Relaxed structures: RhIrB2O6

In RhIrB2O6, one Ir atom in 4 was replaced by Pt or Pb. All runs used one cell of 40 atoms, in which the atoms and the lattice relaxed.

RhIrB2O6 (R-3), relaxed in r2SCAN:
{"group": "R-3", "cell": {"a": 4.669, "c": 14.492}, "sites": [["B", "6c", 0, 0, 0.2503], ["Ir", "3b", 0, 0, 0.5], ["O", "18f", 0.0006, 0.2943, 0.25], ["Rh", "3a", 0, 0, 0]]}

RhIrB2O6 (R-3), relaxed in PBEsol:
{"group": "R-3", "cell": {"a": 4.657, "c": 14.357}, "sites": [["B", "6c", 0, 0, 0.2502], ["Ir", "3b", 0, 0, 0.5], ["O", "18f", 0.0008, 0.7047, 0.2498], ["Rh", "3a", 0, 0, 0]]}

RhIrB2O6 (R-3), relaxed in r2SCAN+rVV10:
{"group": "R-3", "cell": {"a": 4.666, "c": 14.385}, "sites": [["B", "6c", 0, 0, 0.2503], ["Ir", "3b", 0, 0, 0.5], ["O", "18f", 0.0003, 0.7061, 0.25], ["Rh", "3a", 0, 0, 0]]}

Pt substituting for Ir in RhIrB2O6 (R-3), 1 in 4, spin-polarized, relaxed in r2SCAN:
{"group": "R-3", "cell": {"a": 9.352, "c": 14.581}, "sites": [["B", "6c", 0, 0, 0.2499], ["B", "18f", 0.0016, 0.5006, 0.7493], ["Ir", "9d", 0, 0.5, 0.5], ["O", "18f", 0, 0.8531, 0.7504], ["O", "18f", 0.0004, 0.3532, 0.7503], ["O", "18f", 0.0189, 0.8336, 0.0835], ["O", "18f", 0.0207, 0.1885, 0.5853], ["Pt", "3b", 0, 0, 0.5], ["Rh", "3a", 0, 0, 0], ["Rh", "9e", 0, 0.5, 0]]}

Pt substituting for Ir in RhIrB2O6 (R-3), 1 in 4, spin-polarized, relaxed in PBEsol:
{"group": "R-3", "cell": {"a": 9.329, "c": 14.452}, "sites": [["B", "6c", 0, 0, 0.2497], ["B", "18f", 0.0017, 0.5006, 0.7494], ["Ir", "9d", 0, 0.5, 0.5], ["O", "18f", 0.0001, 0.8523, 0.7507], ["O", "18f", 0.0006, 0.3523, 0.7504], ["O", "18f", 0.0179, 0.8335, 0.0837], ["O", "18f", 0.02, 0.1878, 0.5853], ["Pt", "3b", 0, 0, 0.5], ["Rh", "3a", 0, 0, 0], ["Rh", "9e", 0, 0.5, 0]]}

Pt substituting for Ir in RhIrB2O6 (R-3), 1 in 4, spin-polarized, relaxed in r2SCAN+rVV10:
{"group": "R-3", "cell": {"a": 9.346, "c": 14.474}, "sites": [["B", "6c", 0, 0, 0.2499], ["B", "18f", 0.0016, 0.5005, 0.7493], ["Ir", "9d", 0, 0.5, 0.5], ["O", "18f", 0.0001, 0.147, 0.2496], ["O", "18f", 0.0002, 0.353, 0.7503], ["O", "18f", 0.0189, 0.8338, 0.0835], ["O", "18f", 0.0206, 0.1885, 0.5853], ["Pt", "3b", 0, 0, 0.5], ["Rh", "3a", 0, 0, 0], ["Rh", "9e", 0, 0.5, 0]]}

Pb substituting for Ir in RhIrB2O6 (R-3), 1 in 4, relaxed in r2SCAN:
{"group": "R-3", "cell": {"a": 9.422, "c": 14.845}, "sites": [["B", "6c", 0, 0, 0.2479], ["B", "18f", 0.0099, 0.5057, 0.7451], ["Ir", "9d", 0, 0.5, 0.5], ["O", "18f", 0.0004, 0.3546, 0.752], ["O", "18f", 0.003, 0.1482, 0.2473], ["O", "18f", 0.0149, 0.8373, 0.0841], ["O", "18f", 0.0278, 0.2016, 0.5974], ["Pb", "3b", 0, 0, 0.5], ["Rh", "3a", 0, 0, 0], ["Rh", "9e", 0, 0.5, 0]]}

Pb substituting for Ir in RhIrB2O6 (R-3), 1 in 4, relaxed in PBEsol:
{"group": "R-3", "cell": {"a": 9.396, "c": 14.755}, "sites": [["B", "6c", 0, 0, 0.2476], ["B", "18f", 0.0109, 0.5061, 0.7447], ["Ir", "9d", 0, 0.5, 0.5], ["O", "18f", 0.0006, 0.3537, 0.7524], ["O", "18f", 0.0034, 0.1494, 0.2467], ["O", "18f", 0.0132, 0.8376, 0.0847], ["O", "18f", 0.0286, 0.2022, 0.5995], ["Pb", "3b", 0, 0, 0.5], ["Rh", "3a", 0, 0, 0], ["Rh", "9e", 0, 0.5, 0]]}

Pb substituting for Ir in RhIrB2O6 (R-3), 1 in 4, relaxed in r2SCAN+rVV10:
{"group": "R-3", "cell": {"a": 9.413, "c": 14.732}, "sites": [["B", "6c", 0, 0, 0.2479], ["B", "18f", 0.0098, 0.5055, 0.7452], ["Ir", "9d", 0, 0.5, 0.5], ["O", "18f", 0.0001, 0.3543, 0.752], ["O", "18f", 0.0032, 0.1484, 0.2473], ["O", "18f", 0.015, 0.8373, 0.0841], ["O", "18f", 0.0277, 0.2013, 0.5972], ["Pb", "3b", 0, 0, 0.5], ["Rh", "3a", 0, 0, 0], ["Rh", "9e", 0, 0.5, 0]]}
